Relaxed structures: LaPdSb2

Films of LaPdSb2 with (100) faces were cut to different thicknesses. Each has the bulk's composition, and bare surfaces. The in-plane lattice was held at the bulk's, and all atoms relaxed.

LaPdSb2 (P4/nmm), relaxed in PBEsol:
{"group": "P4/nmm", "origin": 2, "cell": {"a": 4.472, "c": 9.928}, "sites": [["La", "2c", 0.25, 0.25, 0.7536], ["Pd", "2a", 0.25, 0.75, 0], ["Sb", "2b", 0.25, 0.75, 0.5], ["Sb", "2c", 0.25, 0.25, 0.1494]]}

LaPdSb2 (P4/nmm), relaxed in r2SCAN:
{"group": "P4/nmm", "origin": 2, "cell": {"a": 4.524, "c": 10.181}, "sites": [["La", "2c", 0.25, 0.25, 0.7512], ["Pd", "2a", 0.25, 0.75, 0], ["Sb", "2b", 0.25, 0.75, 0.5], ["Sb", "2c", 0.25, 0.25, 0.1424]]}

The (100) surface of LaPdSb2 (P4/nmm), 4.5 Å film, relaxed in PBEsol:
8
Lattice="4.4723 0 0 0 9.9273 0 0 0 15.236" pbc="T T F"
Sb 2.236 8.927 5.944
Pd 0 0.144 6.72
Sb 0 4.891 6.675
La 2.236 2.295 7.036
La 0 7.633 8.2
Pd 2.236 9.783 8.516
Sb 2.236 5.036 8.561
Sb 0 1 9.292

The (100) surface of LaPdSb2 (P4/nmm), 6.7 Å film, relaxed in PBEsol:
12
Lattice="4.4723 0 0 0 9.9273 0 0 0 17.4719" pbc="T T F"
Sb 2.236 8.68 6.317
La 2.236 2.361 6.47
Sb 0 4.743 6.596
Pd 0 9.909 6.895
Pd 2.236 0.04 8.736
Sb 0 1.826 8.736
Sb 2.236 4.827 8.736
La 0 7.412 8.736
Pd 0 9.909 10.577
Sb 0 4.743 10.876
La 2.236 2.361 11.002
Sb 2.236 8.68 11.155

The (100) surface of LaPdSb2 (P4/nmm), 6.7 Å film, relaxed in r2SCAN:
12
Lattice="4.5236 0 0 0 10.1808 0 0 0 17.4719" pbc="T T F"
Sb 2.262 8.977 6.282
La 2.262 2.472 6.469
Sb 0 4.854 6.56
Pd 0 10.13 6.851
Pd 2.262 0.054 8.736
Sb 0 1.73 8.736
Sb 2.262 4.947 8.736
La 0 7.564 8.736
Pd 0 10.13 10.621
Sb 0 4.854 10.912
La 2.262 2.472 11.003
Sb 2.262 8.977 11.19

The (100) surface of LaPdSb2 (P4/nmm), 8.9 Å film, relaxed in PBEsol:
16
Lattice="4.4723 0 0 0 9.9273 0 0 0 19.7079" pbc="T T F"
Sb 2.236 8.766 6.153
La 2.236 2.286 6.641
Sb 0 4.881 6.704
Pd 0 0.036 6.786
Pd 2.236 0.035 8.621
Sb 2.236 4.847 8.64
La 0 7.526 8.553
Sb 0 1.589 8.905
Sb 2.236 8.338 10.803
Sb 0 5.08 11.068
Pd 0 9.893 11.087
La 2.236 2.402 11.155
Pd 2.236 9.891 12.922
Sb 2.236 5.047 13.003
La 0 7.642 13.067
Sb 0 1.161 13.555

The (100) surface of LaPdSb2 (P4/nmm), 8.9 Å film, relaxed in r2SCAN:
16
Lattice="4.5236 0 0 0 10.1808 0 0 0 19.7079" pbc="T T F"
Sb 2.262 9.108 6.053
Sb 0 5.038 6.633
La 2.262 2.349 6.655
Pd 0 0.024 6.755
Sb 2.262 4.986 8.538
La 0 7.745 8.486
Pd 2.262 0.04 8.578
Sb 0 1.557 8.908
Sb 2.262 8.624 10.8
Pd 0 10.141 11.13
La 2.262 2.436 11.222
Sb 0 5.195 11.17
Pd 2.262 10.156 12.953
Sb 2.262 5.143 13.075
La 0 7.832 13.052
Sb 0 1.073 13.655
